Relaxed structures: BaGeF

In BaGeF, every F atom was replaced by N or O. Each began in the structure of BaGeF, and the atoms and the lattice relaxed within its symmetry.

BaGeF (R-3m), relaxed in PBEsol (our DFT code):
{"group": "R-3m", "cell": {"a": 4.245, "c": 26.809}, "sites": [["Ba", "6c", 0, 0, 0.0991], ["F", "6c", 0, 0, 0.1981], ["Ge", "6c", 0, 0, 0.3511]]}

BaGeF (R-3m), relaxed in vdW-DF2 (VASP):
{"group": "R-3m", "cell": {"a": 4.434, "c": 27.805}, "sites": [["Ba", "6c", 0, 0, 0.1002], ["F", "6c", 0, 0, 0.1981], ["Ge", "6c", 0, 0, 0.3522]]}

BaGeF (R-3m), relaxed in HSE06 (our DFT code):
{"group": "R-3m", "cell": {"a": 4.272, "c": 27.3}, "sites": [["Ba", "6c", 0, 0, 0.0992], ["F", "6c", 0, 0, 0.1979], ["Ge", "6c", 0, 0, 0.3511]]}

BaGeF (R-3m), relaxed in HSE12s (our DFT code):
{"group": "R-3m", "cell": {"a": 4.263, "c": 27.292}, "sites": [["Ba", "6c", 0, 0, 0.0995], ["F", "6c", 0, 0, 0.1977], ["Ge", "6c", 0, 0, 0.351]]}

BaGeF (R-3m), relaxed in LDA (SIESTA):
{"group": "R-3m", "cell": {"a": 4.22, "c": 26.581}, "sites": [["Ba", "6c", 0, 0, 0.0996], ["F", "6c", 0, 0, 0.1977], ["Ge", "6c", 0, 0, 0.3516]]}

BaGeN (R-3m), relaxed in PBEsol (our DFT code):
{"group": "R-3m", "cell": {"a": 4.168, "c": 28.485}, "sites": [["Ba", "6c", 0, 0, 0.1087], ["Ge", "6c", 0, 0, 0.3457], ["N", "6c", 0, 0, 0.1975]]}

BaGeN (R-3m), relaxed in vdW-DF2 (VASP):
{"group": "R-3m", "cell": {"a": 4.407, "c": 30.32}, "sites": [["Ba", "6c", 0, 0, 0.1108], ["Ge", "6c", 0, 0, 0.3459], ["N", "6c", 0, 0, 0.1997]]}

BaGeN (R-3m), relaxed in HSE06 (our DFT code):
{"group": "R-3m", "cell": {"a": 4.2, "c": 29.898}, "sites": [["Ba", "6c", 0, 0, 0.1116], ["Ge", "6c", 0, 0, 0.3442], ["N", "6c", 0, 0, 0.1967]]}

BaGeN (R-3m), relaxed in HSE12s (our DFT code):
{"group": "R-3m", "cell": {"a": 4.194, "c": 30.156}, "sites": [["Ba", "6c", 0, 0, 0.1122], ["Ge", "6c", 0, 0, 0.3439], ["N", "6c", 0, 0, 0.1969]]}

BaGeN (R-3m), relaxed in LDA (SIESTA):
{"group": "R-3m", "cell": {"a": 4.171, "c": 27.731}, "sites": [["Ba", "6c", 0, 0, 0.1074], ["Ge", "6c", 0, 0, 0.3465], ["N", "6c", 0, 0, 0.1986]]}

BaGeO (R-3m), relaxed in PBEsol (our DFT code):
{"group": "R-3m", "cell": {"a": 4.173, "c": 29.19}, "sites": [["Ba", "6c", 0, 0, 0.1143], ["Ge", "6c", 0, 0, 0.3444], ["O", "6c", 0, 0, 0.202]]}

BaGeO (R-3m), relaxed in vdW-DF2 (VASP):
{"group": "R-3m", "cell": {"a": 4.365, "c": 31.142}, "sites": [["Ba", "6c", 0, 0, 0.1168], ["Ge", "6c", 0, 0, 0.3451], ["O", "6c", 0, 0, 0.2025]]}

BaGeO (R-3m), relaxed in HSE06 (our DFT code):
{"group": "R-3m", "cell": {"a": 4.215, "c": 32.055}, "sites": [["Ba", "6c", 0, 0, 0.1198], ["Ge", "6c", 0, 0, 0.3426], ["O", "6c", 0, 0, 0.2006]]}

BaGeO (R-3m), relaxed in HSE12s (our DFT code):
{"group": "R-3m", "cell": {"a": 4.209, "c": 32.179}, "sites": [["Ba", "6c", 0, 0, 0.1202], ["Ge", "6c", 0, 0, 0.3424], ["O", "6c", 0, 0, 0.2005]]}

BaGeO (R-3m), relaxed in LDA (SIESTA):
{"group": "R-3m", "cell": {"a": 4.167, "c": 28.04}, "sites": [["Ba", "6c", 0, 0, 0.1124], ["Ge", "6c", 0, 0, 0.3455], ["O", "6c", 0, 0, 0.2029]]}

BaGeO (R-3m), held on the lattice of BaGeF, relaxed in r2SCAN (our DFT code):
{"group": "R-3m", "cell": {"a": 4.28, "c": 27.205}, "sites": [["Ba", "6c", 0, 0, 0.1119], ["Ge", "6c", 0, 0, 0.3438], ["O", "6c", 0, 0, 0.2057]]}

BaGeO (R-3m), held on the lattice of BaGeF, relaxed in PBEsol (our DFT code):
{"group": "R-3m", "cell": {"a": 4.245, "c": 26.809}, "sites": [["Ba", "6c", 0, 0, 0.1115], ["Ge", "6c", 0, 0, 0.3444], ["O", "6c", 0, 0, 0.2054]]}

BaGeO (R-3m), held on the lattice of BaGeF, relaxed in vdW-DF2 (VASP):
{"group": "R-3m", "cell": {"a": 4.434, "c": 27.806}, "sites": [["Ba", "6c", 0, 0, 0.1128], ["Ge", "6c", 0, 0, 0.3454], ["O", "6c", 0, 0, 0.2067]]}

BaGeO (R-3m), held on the lattice of BaGeF, relaxed in HSE06 (our DFT code):
{"group": "R-3m", "cell": {"a": 4.272, "c": 27.301}, "sites": [["Ba", "6c", 0, 0, 0.1134], ["Ge", "6c", 0, 0, 0.3432], ["O", "6c", 0, 0, 0.2063]]}

BaGeO (R-3m), held on the lattice of BaGeF, relaxed in HSE12s (our DFT code):
{"group": "R-3m", "cell": {"a": 4.263, "c": 27.292}, "sites": [["Ba", "6c", 0, 0, 0.1137], ["Ge", "6c", 0, 0, 0.3431], ["O", "6c", 0, 0, 0.2064]]}

BaGeO (R-3m), held on the lattice of BaGeF, relaxed in LDA (SIESTA):
{"group": "R-3m", "cell": {"a": 4.22, "c": 26.58}, "sites": [["Ba", "6c", 0, 0, 0.1108], ["Ge", "6c", 0, 0, 0.3453], ["O", "6c", 0, 0, 0.2054]]}
